Relaxed structures: Mn3Co

Films of Mn3Co with (100) faces were cut to different thicknesses. Each has the bulk's composition, and bare surfaces. The in-plane lattice was held at the bulk's, and all atoms relaxed.

Mn3Co (I4/mmm), spin-polarized, relaxed in PBEsol (doubtful):
{"group": "I4/mmm", "cell": {"a": 3.472, "c": 13.869}, "sites": [["Co", "4e", 0, 0, 0.3745], ["Mn", "4c", 0, 0.5, 0], ["Mn", "4d", 0, 0.5, 0.25], ["Mn", "4e", 0, 0, 0.1243]]}

The (100) surface of Mn3Co (I4/mmm), 3.5 Å film, spin-polarized, relaxed in PBEsol:
16
Lattice="13.8689 0 0 0 3.4715 0 0 0 14.7363" pbc="T T F"
Mn 6.934 0 5.2
Mn 4.787 1.736 5.52
Mn 9.082 1.736 5.52
Mn 2.823 0 6.534
Mn 11.046 0 6.534
Co 5.268 0 6.995
Co 8.601 0 6.995
Mn 6.934 1.736 7.218
Mn 0 0 7.519
Co 1.667 1.736 7.741
Co 12.202 1.736 7.741
Mn 4.111 1.736 8.202
Mn 9.758 1.736 8.202
Mn 2.148 0 9.216
Mn 11.721 0 9.216
Mn 0 1.736 9.536

The (100) surface of Mn3Co (I4/mmm), 5.2 Å film, spin-polarized, relaxed in PBEsol (doubtful):
24
Lattice="13.8689 0 0 0 3.4715 0 0 0 16.4726" pbc="T T F"
Mn 0 0 6.077
Mn 3.201 0 6.472
Mn 10.667 0 6.472
Co 1.614 1.736 6.548
Mn 5.218 1.736 6.548
Mn 8.651 1.736 6.548
Co 12.255 1.736 6.548
Mn 6.934 0 6.602
Mn 1.494 0 8.236
Co 5.102 0 8.236
Co 8.767 0 8.236
Mn 12.375 0 8.236
Mn 0 1.736 8.236
Mn 3.363 1.736 8.236
Mn 6.934 1.736 8.236
Mn 10.506 1.736 8.236
Mn 6.934 0 9.871
Co 1.614 1.736 9.925
Mn 5.218 1.736 9.924
Mn 8.651 1.736 9.924
Co 12.255 1.736 9.925
Mn 3.201 0 10
Mn 10.667 0 10
Mn 0 0 10.395

The (100) surface of Mn3Co (I4/mmm), 6.9 Å film, spin-polarized, relaxed in PBEsol (doubtful):
32
Lattice="13.8689 0 0 0 3.4715 0 0 0 18.2089" pbc="T T F"
Mn 0 0 5.968
Mn 6.934 0 6.13
Mn 4.749 1.736 6.212
Mn 9.12 1.736 6.212
Mn 2.707 0 6.604
Mn 11.162 0 6.604
Co 1.205 1.736 7.011
Co 12.664 1.736 7.011
Mn 6.934 1.736 7.726
Co 5.001 0 7.777
Co 8.868 0 7.777
Mn 3.288 1.736 8.226
Mn 10.581 1.736 8.226
Mn 1.638 0 8.73
Mn 12.231 0 8.73
Mn 0 1.736 8.983
Mn 6.934 0 9.226
Mn 5.296 1.736 9.479
Mn 8.573 1.736 9.479
Mn 3.646 0 9.983
Mn 10.223 0 9.983
Co 1.933 1.736 10.432
Co 11.936 1.736 10.432
Mn 0 0 10.483
Co 5.729 0 11.198
Co 8.14 0 11.198
Mn 4.228 1.736 11.605
Mn 9.641 1.736 11.605
Mn 2.186 0 11.996
Mn 11.683 0 11.996
Mn 0 1.736 12.079
Mn 6.934 1.736 12.241

The (100) surface of Mn3Co (I4/mmm), 8.7 Å film, spin-polarized, relaxed in PBEsol (doubtful):
40
Lattice="13.8689 0 0 0 3.4715 0 0 0 19.9452" pbc="T T F"
Mn 3.324 0 6.44
Mn 10.545 0 6.44
Mn 0 0 6.508
Mn 6.934 0 6.472
Mn 5.314 1.736 6.508
Mn 8.555 1.736 6.508
Co 1.72 1.736 6.608
Co 12.149 1.736 6.608
Co 5.22 0 8.228
Co 8.649 0 8.228
Mn 3.479 1.736 8.209
Mn 10.39 1.736 8.209
Mn 1.739 0 8.265
Mn 12.13 0 8.265
Mn 0 1.736 8.26
Mn 6.934 1.736 8.316
Mn 0 0 9.973
Mn 3.461 0 9.973
Mn 6.934 0 9.973
Mn 10.408 0 9.973
Co 1.748 1.736 9.973
Mn 5.221 1.736 9.973
Mn 8.648 1.736 9.973
Co 12.121 1.736 9.973
Mn 6.934 1.736 11.629
Mn 1.739 0 11.68
Co 5.22 0 11.717
Co 8.649 0 11.717
Mn 12.13 0 11.68
Mn 0 1.736 11.685
Mn 3.479 1.736 11.736
Mn 10.39 1.736 11.736
Co 1.72 1.736 13.337
Co 12.149 1.736 13.337
Mn 0 0 13.437
Mn 5.314 1.736 13.437
Mn 8.555 1.736 13.437
Mn 3.324 0 13.505
Mn 6.934 0 13.473
Mn 10.545 0 13.505
